Computed properties of MgCu4Zn2Ga (P4/mmm)

MgCu4Zn2Ga was derived from MgPd4Zn2Ga (P4/mmm) by replacing Pd by Cu.

Our DFT code relaxed the cell in r2SCAN, with our DFT code's soft PAW datasets, plane waves to 500 eV, Gaussian smearing of 0.1 eV. A copy was also relaxed with the hybrid HSE06 (our DFT code) and PBEsol (our DFT code).

Computing times, on virtual CPUs of a shared AMD EPYC server
Method | k-points | One run
r2SCAN (our DFT code) | 10×10×6 | 76 s on 1 CPU
PBEsol (our DFT code) | 10×10×6 | 50 s on 1 CPU
r2SCAN+SOC (our DFT code) | 10×10×6 | 73 s on 2 CPUs
HSE06 (our DFT code) | 8×8×5 | 43 s on 6 CPUs
One run is the wall time to compute the 8-atom cell from scratch, at fixed geometry with those k-points, plus any analysis of its bands, orbitals and charges, which differs between methods.

HSE06 tends to make a metal's bands too wide and its moments too large, so a GGA is often nearer to measurement. The density of states is a broadened average over interpolated bands, and can be 20% or more from the value at the Fermi level itself.

data_MgCu4Zn2Ga
_symmetry_space_group_name_H-M 'P4/mmm'
_symmetry_Int_Tables_number 123
_cell_length_a 4.155
_cell_length_b 4.155
_cell_length_c 6.09
_cell_angle_alpha 90
_cell_angle_beta 90
_cell_angle_gamma 90
loop_
_atom_site_label
_atom_site_fract_x
_atom_site_fract_y
_atom_site_fract_z
Mg1 0 0 0
Zn1 0 0 0.5
Zn2 0.5 0.5 0
Ga1 0.5 0.5 0.5
Cu1 0 0.5 0.2633

Property | Method and value
Formation energy (eV/atom) | r2SCAN gives −0.095, HSE06 gives −0.129, PBEsol gives −0.100
Volume per atom (Å³) | r2SCAN gives 13.14, HSE06 gives 13.67, PBEsol gives 13.02
Bulk modulus (GPa) | PBEsol gives 115
Density of states at E_F (states/eV per atom) | r2SCAN gives 0.21, HSE06 gives 0.20, PBEsol gives 0.22
Highest phonon at Γ (cm⁻¹) | HSE06 gives 278, PBEsol gives 296

It has no band gap in r2SCAN. It has none in HSE06 either.

At 0 K, PBEsol in the program VASP finds no imaginary vibration at the zone centre, though the machine-learned potential MACE-MPA-0 finds it unstable, with imaginary vibration in a supercell of 64 atoms (down to 27i cm⁻¹).